Crystal record: CsKO2Cl (Cm)

This crystal was built from CsRbO2Cl (Cm) by replacing Rb by K.

Method
The geometry is from r2SCAN (our DFT code, 500 eV cutoff) under symmetry constraints. Values from the hybrid HSE06 (our DFT code), PBEsol (our DFT code) and the hybrid HSEsol+SOC (our DFT code) follow a separate relaxation.

Computing times, on virtual CPUs of a shared AMD EPYC server
Method | k-points | One run
r2SCAN (our DFT code) | 10×10×5 | 1.7 min on 1 CPU
PBEsol (our DFT code) | 10×10×5 | 61 s on 1 CPU
LAK (VASP) | 10×10×5 | not given
HSE06 (our DFT code) | 8×8×4 | 2.2 min on 2 CPUs
HSEsol+SOC (our DFT code) | 8×8×4 | 3.6 min on 12 CPUs
One run is the wall time to compute the 5-atom cell from scratch, at fixed geometry with those k-points, plus any analysis of its bands, orbitals and charges, which differs between methods.

HSE06 tends to make a metal's bands too wide and its moments too large, so a GGA is often nearer to measurement. HSEsol+SOC tends to make a metal's bands too wide and its moments too large, so a GGA is often nearer to measurement. HSEsol is HSE06's screened hybrid on PBEsol in place of PBE. The density of states is a broadened average over interpolated bands, and can be 20% or more from the value at the Fermi level itself.

Structure
The crystal is monoclinic (Cm). Its primitive cell in POSCAR format:
CsKO2Cl
1.0
3.7277 -2.3916 -0.0172
3.7277 2.3916 -0.0172
-2.2088 0 7.6362
O Cl K Cs
2 1 1 1
Direct
0.0798 0.3586 0.7385
0.3586 0.0798 0.7385
0.7343 0.7343 0.2947
0.4524 0.4524 0.526
0.0006 0.0006 0.003

Properties
Property | Method and value
Formation energy (eV/atom) | r2SCAN gives −1.340, HSE06 gives −1.124, PBEsol gives −1.272
Volume per atom (Å³) | r2SCAN gives 27.19, HSE06 gives 27.91, PBEsol gives 26.50, HSEsol+SOC gives 26.53
Bulk modulus (GPa) | HSE06 gives 16, PBEsol gives 18
Density of states at E_F (states/eV per atom) | r2SCAN gives 1.77, HSE06 gives 0.87, PBEsol gives 1.76, HSEsol+SOC gives 0.80
Shear modulus (GPa) | HSE06 gives 5, PBEsol gives 7
Debye temperature from elasticity (K) | HSE06 gives 142, PBEsol gives 168
Highest phonon at Γ (cm⁻¹) | r2SCAN gives 1199, HSE06 gives 1263, PBEsol gives 1185

It has no band gap in r2SCAN, and the states at the Fermi level are mainly O p. It has none in HSE06 or HSEsol+SOC either. The hybrid HSE06 in the program VASP has no result, as it failed a test of convergence.

Stability
At 0 K, r2SCAN finds no imaginary vibration at the zone centre.